Relaxed structures: RuSi

In RuSi, a fraction x of the Si atoms was replaced by Zr. Every composition used one cell of 6 atoms with 3 of these sites, and the atoms and the lattice relaxed.

RuSi (R-3m), relaxed in r2SCAN (VASP):
{"group": "R-3m", "cell": {"a": 4.121, "c": 5.06}, "sites": [["Ru", "3a", 0, 0, 0], ["Si", "3b", 0, 0, 0.5]]}

RuSi (R-3m), relaxed in LDA (ABINIT):
{"group": "R-3m", "cell": {"a": 4.09, "c": 5.02}, "sites": [["Ru", "3a", 0, 0, 0], ["Si", "3b", 0, 0, 0.5]]}

RuSi (R-3m), relaxed in SCAN+rVV10 (VASP):
{"group": "R-3m", "cell": {"a": 4.093, "c": 5.015}, "sites": [["Ru", "3a", 0, 0, 0], ["Si", "3b", 0, 0, 0.5]]}

Ru3ZrSi2 (P-3m1), relaxed in PBEsol (VASP):
{"group": "P-3m1", "cell": {"a": 4.256, "c": 5.271}, "sites": [["Ru", "1a", 0, 0, 0], ["Ru", "2d", "1/3", "2/3", 0.692], ["Si", "2d", "1/3", "2/3", 0.1673], ["Zr", "1b", 0, 0, 0.5]]}

Ru3ZrSi2 (P-3m1), relaxed in LDA (ABINIT):
{"group": "P-3m1", "cell": {"a": 4.229, "c": 5.243}, "sites": [["Ru", "1a", 0, 0, 0], ["Ru", "2d", "1/3", "2/3", 0.6927], ["Si", "2d", "1/3", "2/3", 0.1672], ["Zr", "1b", 0, 0, 0.5]]}

Ru3ZrSi2 (P-3m1), relaxed in SCAN+rVV10 (VASP):
{"group": "P-3m1", "cell": {"a": 4.24, "c": 5.291}, "sites": [["Ru", "1a", 0, 0, 0], ["Ru", "2d", "1/3", "2/3", 0.6913], ["Si", "2d", "1/3", "2/3", 0.161], ["Zr", "1b", 0, 0, 0.5]]}

Ru3Zr2Si (P-3m1), relaxed in PBEsol (VASP):
{"group": "P-3m1", "cell": {"a": 4.421, "c": 5.447}, "sites": [["Ru", "1b", 0, 0, 0.5], ["Ru", "2d", "1/3", "2/3", 0.166], ["Si", "1a", 0, 0, 0], ["Zr", "2d", "1/3", "2/3", 0.6817]]}

Ru3Zr2Si (P-3m1), relaxed in SCAN+rVV10 (VASP):
{"group": "P-3m1", "cell": {"a": 4.43, "c": 5.468}, "sites": [["Ru", "1b", 0, 0, 0.5], ["Ru", "2d", "1/3", "2/3", 0.165], ["Si", "1a", 0, 0, 0], ["Zr", "2d", "1/3", "2/3", 0.6818]]}

Ru3Zr2Si (P-3m1), relaxed in LDA (SIESTA):
{"group": "P-3m1", "cell": {"a": 4.402, "c": 5.42}, "sites": [["Ru", "1b", 0, 0, 0.5], ["Ru", "2d", "1/3", "2/3", 0.1665], ["Si", "1a", 0, 0, 0], ["Zr", "2d", "1/3", "2/3", 0.6816]]}

RuZr (R-3m), relaxed in r2SCAN (VASP):
{"group": "R-3m", "cell": {"a": 4.61, "c": 5.652}, "sites": [["Ru", "3a", 0, 0, 0], ["Zr", "3b", 0, 0, 0.5]]}

RuZr (started in R-3m), relaxed in PBEsol (VASP):
{"group": "Pm-3m", "cell": {"a": 3.232}, "sites": [["Ru", "1a", 0, 0, 0], ["Zr", "1b", 0.5, 0.5, 0.5]]}

RuZr (started in R-3m), relaxed in LDA (ABINIT):
{"group": "Pm-3m", "cell": {"a": 3.21}, "sites": [["Ru", "1a", 0, 0, 0], ["Zr", "1b", 0.5, 0.5, 0.5]]}

RuZr (R-3m), relaxed in SCAN+rVV10 (VASP):
{"group": "R-3m", "cell": {"a": 4.593, "c": 5.621}, "sites": [["Ru", "3a", 0, 0, 0], ["Zr", "3b", 0, 0, 0.5]]}
